Relaxed structures: ScPt2Si

Films of ScPt2Si with (110) faces were cut to different thicknesses. Each has the bulk's composition, and bare surfaces. The in-plane lattice was held at the bulk's, and all atoms relaxed.

The (110) surface of ScPt2Si (Cmcm), 3.4 Å film, relaxed in r2SCAN (VASP):
8
Lattice="6.9773 0 0 0 5.265 0 0 0 15.4929" pbc="T T F"
Sc 5.233 1.908 6.44
Si 1.744 4.254 6.916
Pt 3.79 5.264 7.57
Pt 6.676 5.264 7.57
Pt 0.301 2.635 7.923
Pt 3.187 2.635 7.923
Si 5.233 3.645 8.577
Sc 1.744 0.726 9.053

The (110) surface of ScPt2Si (Cmcm), 3.4 Å film, relaxed in PBEsol (VASP):
8
Lattice="6.9564 0 0 0 5.2115 0 0 0 15.4929" pbc="T T F"
Sc 5.217 1.937 6.455
Si 1.739 4.208 6.885
Pt 3.791 0.005 7.549
Pt 6.644 0.005 7.549
Pt 0.313 2.603 7.944
Pt 3.166 2.603 7.944
Si 5.217 3.611 8.608
Sc 1.739 0.67 9.038

The (110) surface of ScPt2Si (Cmcm), 6.9 Å film, relaxed in r2SCAN (VASP):
16
Lattice="6.9773 0 0 0 5.265 0 0 0 18.941" pbc="T T F"
Pt 3.856 4.754 6.713
Pt 6.61 4.754 6.713
Si 1.744 3.651 6.804
Sc 5.233 1.848 7.529
Sc 1.744 0.99 7.909
Si 5.233 4.473 8.609
Pt 0.336 3.211 9.024
Pt 3.152 3.211 9.024
Pt 3.825 0.74 9.917
Pt 6.641 0.74 9.917
Si 1.744 4.744 10.332
Sc 5.233 2.961 11.032
Sc 1.744 2.104 11.412
Si 5.233 0.3 12.137
Pt 0.367 4.462 12.228
Pt 3.122 4.462 12.228

The (110) surface of ScPt2Si (Cmcm), 6.9 Å film, relaxed in PBEsol (VASP):
16
Lattice="6.9564 0 0 0 5.2115 0 0 0 18.941" pbc="T T F"
Pt 3.85 4.688 6.721
Pt 6.585 4.688 6.721
Si 1.739 3.583 6.816
Sc 5.217 1.836 7.525
Sc 1.739 0.95 7.929
Si 5.217 4.425 8.619
Pt 0.342 3.175 9.023
Pt 3.136 3.175 9.023
Pt 3.82 0.736 9.918
Pt 6.614 0.736 9.918
Si 1.739 4.698 10.322
Sc 5.217 2.961 11.011
Sc 1.739 2.076 11.416
Si 5.217 0.328 12.125
Pt 0.372 4.434 12.22
Pt 3.106 4.434 12.22

The (110) surface of ScPt2Si (Cmcm), 10.3 Å film, relaxed in r2SCAN (VASP):
24
Lattice="6.9773 0 0 0 5.265 0 0 0 22.389" pbc="T T F"
Pt 3.855 4.772 6.686
Pt 6.611 4.772 6.686
Si 1.744 3.643 6.822
Sc 5.233 1.873 7.544
Sc 1.744 1.012 7.907
Si 5.233 4.514 8.576
Pt 0.335 3.228 8.999
Pt 3.153 3.228 8.999
Pt 3.825 0.715 9.968
Pt 6.641 0.715 9.968
Si 1.744 4.78 10.347
Sc 5.233 3.089 11.023
Sc 1.744 2.18 11.366
Si 5.233 0.489 12.042
Pt 0.336 4.554 12.421
Pt 3.152 4.554 12.421
Pt 3.824 2.041 13.39
Pt 6.642 2.041 13.39
Si 1.744 0.754 13.813
Sc 5.233 4.256 14.482
Sc 1.744 3.396 14.845
Si 5.233 1.625 15.567
Pt 0.366 0.496 15.703
Pt 3.123 0.496 15.703

The (110) surface of ScPt2Si (Cmcm), 10.3 Å film, relaxed in PBEsol (VASP):
24
Lattice="6.9564 0 0 0 5.2115 0 0 0 22.389" pbc="T T F"
Pt 3.847 4.702 6.706
Pt 6.587 4.702 6.706
Si 1.739 3.57 6.842
Sc 5.217 1.853 7.547
Sc 1.739 0.961 7.939
Si 5.217 4.456 8.597
Pt 0.341 3.183 9.011
Pt 3.137 3.183 9.011
Pt 3.816 0.706 9.972
Pt 6.618 0.706 9.972
Si 1.739 4.72 10.358
Sc 5.217 3.07 11.02
Sc 1.739 2.145 11.369
Si 5.217 0.495 12.031
Pt 0.338 4.509 12.417
Pt 3.14 4.509 12.417
Pt 3.819 2.032 13.378
Pt 6.616 2.032 13.378
Si 1.739 0.759 13.792
Sc 5.217 4.254 14.45
Sc 1.739 3.362 14.842
Si 5.217 1.644 15.547
Pt 0.369 0.513 15.683
Pt 3.109 0.513 15.683
